Relaxed structures: Ga2O3

One point defect at a time was put into Ga2O3: Ga vacancy (site 1 of 2); Ga vacancy (site 2 of 2). The perfect cell has 40 atoms. Its lattice was held, and the atoms relaxed.

A neutral Ga vacancy (site 1 of 2) in Ga2O3 (Ia-3), 40-atom cell, spin-polarized, relaxed in r2SCAN (VASP):
{"group": "C2", "cell": {"a": 13.132, "b": 9.286, "c": 9.286, "beta": 135.0}, "sites": [["Ga", "2a", 0, 0.2848, 0], ["Ga", "2a", 0, 0.7849, 0], ["Ga", "2b", 0, 0.7149, 0.5], ["Ga", "4c", 0.0008, 0.5012, 0.748], ["Ga", "4c", 0.0046, 0.0027, 0.2531], ["Ga", "4c", 0.2162, 0.7482, 0.4669], ["Ga", "4c", 0.2166, 0.2527, 0.9669], ["Ga", "4c", 0.2483, 0.003, 0.7021], ["Ga", "4c", 0.2484, 0.4992, 0.7824], ["O", "4c", 0.0885, 0.6343, 0.2007], ["O", "4c", 0.0931, 0.8635, 0.4818], ["O", "4c", 0.0934, 0.1379, 0.983], ["O", "4c", 0.095, 0.3685, 0.7062], ["O", "4c", 0.1294, 0.3598, 0.2836], ["O", "4c", 0.1331, 0.8639, 0.9744], ["O", "4c", 0.1343, 0.6429, 0.791], ["O", "4c", 0.1377, 0.5908, 0.5234], ["O", "4c", 0.1407, 0.9046, 0.2545], ["O", "4c", 0.1417, 0.1283, 0.4719], ["O", "4c", 0.1487, 0.4136, 0.0298], ["O", "4c", 0.1581, 0.0855, 0.7821]]}

A neutral Ga vacancy (site 1 of 2) in Ga2O3 (Ia-3), 40-atom cell, spin-polarized, relaxed in PBEsol (VASP):
{"group": "C2", "cell": {"a": 13.149, "b": 9.298, "c": 9.298, "beta": 135.0}, "sites": [["Ga", "2a", 0, 0.284, 0], ["Ga", "2a", 0, 0.7857, 0], ["Ga", "2b", 0, 0.715, 0.5], ["Ga", "4c", 0.0004, 0.5012, 0.7481], ["Ga", "4c", 0.002, 0.0029, 0.253], ["Ga", "4c", 0.2153, 0.2502, 0.9622], ["Ga", "4c", 0.2158, 0.7491, 0.4664], ["Ga", "4c", 0.2469, 0.004, 0.704], ["Ga", "4c", 0.2484, 0.4995, 0.7821], ["O", "4c", 0.0893, 0.6343, 0.2008], ["O", "4c", 0.0931, 0.8639, 0.4822], ["O", "4c", 0.0939, 0.137, 0.9841], ["O", "4c", 0.095, 0.3705, 0.7059], ["O", "4c", 0.1304, 0.3602, 0.284], ["O", "4c", 0.1332, 0.8626, 0.9757], ["O", "4c", 0.1337, 0.6438, 0.7906], ["O", "4c", 0.138, 0.5914, 0.5233], ["O", "4c", 0.1401, 0.9054, 0.2549], ["O", "4c", 0.1421, 0.1285, 0.4722], ["O", "4c", 0.1465, 0.411, 0.0275], ["O", "4c", 0.1566, 0.085, 0.7818]]}

A neutral Ga vacancy (site 2 of 2) in Ga2O3 (Ia-3), 40-atom cell, spin-polarized, relaxed in r2SCAN (VASP):
{"group": "R-3", "cell": {"a": 13.132, "c": 8.042}, "sites": [["Ga", "9e", 0, 0.5, 0], ["Ga", "18f", 0.0117, 0.7746, 0.0218], ["Ga", "18f", 0.0719, 0.178, 0.6422], ["O", "18f", 0.0007, 0.7256, 0.2693], ["O", "18f", 0.0094, 0.4806, 0.7601], ["O", "18f", 0.062, 0.1625, 0.3886], ["O", "18f", 0.0816, 0.9116, 0.877]]}

A neutral Ga vacancy (site 2 of 2) in Ga2O3 (Ia-3), 40-atom cell, spin-polarized, relaxed in PBEsol (VASP):
{"group": "R-3", "cell": {"a": 13.149, "c": 8.052}, "sites": [["Ga", "9e", 0, 0.5, 0], ["Ga", "18f", 0.0113, 0.7749, 0.0215], ["Ga", "18f", 0.0724, 0.1784, 0.6429], ["O", "18f", 0.001, 0.7252, 0.2705], ["O", "18f", 0.0095, 0.481, 0.7607], ["O", "18f", 0.0622, 0.1623, 0.3886], ["O", "18f", 0.0822, 0.9111, 0.8766]]}
